Computed properties of Y3HfZr2P6 (C2/m)

Y3HfZr2P6 was derived from YHfP2 (R-3m) by replacing 66.7% of the Hf by Zr in an ordered pattern.

How was it computed?
We optimised the atoms and lattice with plane-wave r2SCAN, keeping the symmetry. For comparison we relaxed it with PBEsol and the machine-learned potential PET-MAD-S 1.6.

Computing times, on virtual CPUs of a shared AMD EPYC server
Method | k-points | One run
r2SCAN | 6×6×5 | 1.7 min on 1 CPU
PBEsol | 6×6×5 | 70 s on 1 CPU
PET-MAD-S 1.6 | n/a | under 1 s on 1 CPU
One run is the wall time to compute the 12-atom cell from scratch, at fixed geometry with those k-points, plus any analysis of its bands, orbitals and charges, which differs between methods.

The formation energy's elemental references include orthorhombic P. The density of states is a broadened average over interpolated bands, and can be 20% or more from the value at the Fermi level itself.

What does the calculation predict?
Property | r2SCAN | PBEsol | PET-MAD-S 1.6
Formation energy (eV/atom) | −1.691 | −1.558 | −1.673
Volume per atom (Å³) | 20.31 | 19.61 | 20.41
Bulk modulus (GPa) | n/a | 119 | 103
Density of states within 0.4 eV of E_F (states/eV per atom) | 0.35 | 0.36 | n/a
Shear modulus (GPa) | n/a | 72 | 61
Debye temperature from elasticity (K) | n/a | 434 | 402

It has no band gap in r2SCAN, and the states at the Fermi level are mainly Zr d and Y d.

What is known of its stability?
At 0 K, r2SCAN finds no imaginary vibration at the zone centre.

Where are the atoms?
The crystal is monoclinic (C2/m). Its primitive cell in fractional coordinates:
a, b, c = 6.659, 6.659, 6.724 Å; α, β, γ = 99.51°, 109.28°, 60°
P 0.2474 0 0.734
P 0.5776 0.3307 0.7333
P 0.9083 0.6693 0.7333
P 0.4224 0.6693 0.2667
P 0.7526 0 0.266
P 0.0917 0.3307 0.2667
Y 0 0 0
Y 0.3326 0.3348 0
Y 0.6674 0.6652 0
Hf 0.5 0 0.5
Zr 0.8339 0.3323 0.5
Zr 0.1661 0.6677 0.5